Computed properties of Ca2LaAg2Al7 (R-3m)

This crystal was derived from Ca3Ag2Al7 (R-3m) by replacing 33.3% of the Ca by La in an ordered pattern.

How was it computed?
We optimised the atoms and lattice with plane-wave r2SCAN in VASP, keeping the symmetry. We then ran the hybrid HSE06 (VASP) and the hybrid N12-SX (VASP) on the result. For comparison we relaxed it with the machine-learned potential PET-OMAD-S.

Computing times, on virtual CPUs of a shared Intel Xeon server
Method | k-points | One run
r2SCAN (VASP) | 7×7×7 | not given
r2SCAN (GPAW) | 7×7×7 | 6.4 min on 8 CPUs
r2SCAN-L (VASP) | 7×7×7 | not given
r2SCAN+rVV10 (VASP) | 7×7×7 | not given
HSE06 (VASP) | 6×6×6 | not given
N12-SX (VASP) | 6×6×6 | not given
PET-OMAD-S | n/a | under 1 s on 1 CPU
One run is the wall time to compute the 12-atom cell from scratch, at fixed geometry with those k-points, plus any analysis of its bands, orbitals and charges, which differs between methods. HSE06 (VASP) takes its exact exchange from every second k-point along each axis. N12-SX (VASP) takes its exact exchange from every second k-point along each axis.

HSE06 tends to make a metal's bands too wide and its moments too large, so a GGA is often nearer to measurement. N12-SX tends to make a metal's bands too wide and its moments too large, so a GGA is often nearer to measurement. N12-SX is a screened hybrid of the Minnesota family, on a nonseparable gradient form that was fitted to molecules and solids. The density of states is a broadened average over interpolated bands, and can be 20% or more from the value at the Fermi level itself.

What does the calculation predict?
Property | Method and value
Formation energy (eV/atom) | r2SCAN gives −0.394, PET-OMAD-S gives −0.353
Volume per atom (Å³) | r2SCAN gives 20.46, PET-OMAD-S gives 20.11
Bulk modulus (GPa) | PET-OMAD-S gives 65
Density of states within 0.4 eV of E_F (states/eV per atom) | r2SCAN gives 0.38, HSE06 gives 0.31, N12-SX gives 0.31

It has no band gap in r2SCAN. It has none in HSE06 or N12-SX either.

What is known of its stability?
At 0 K, PET-OMAD-S finds no imaginary vibration in a supercell of 48 atoms.

Where are the atoms?
The crystal is trigonal (R-3m). Its primitive cell in extended XYZ format, in Å:
12
Lattice="5.6319 0 0 -2.816 -4.8774 0 0 3.2516 -8.9399" pbc="T T T"
Al 2.816 1.626 -4.47
Al 4.25 0.798 -6.728
Al -1.434 -2.423 -2.212
Al 0 -1.595 -6.728
Al 2.816 -0.031 -2.212
Al 1.381 0.798 -6.728
Al 1.434 -2.423 -2.212
La 0 0 0
Ca 2.816 -1.626 -5.11
Ca 0 0 -3.83
Ag 2.816 1.626 -8.872
Ag 0 -3.252 -0.068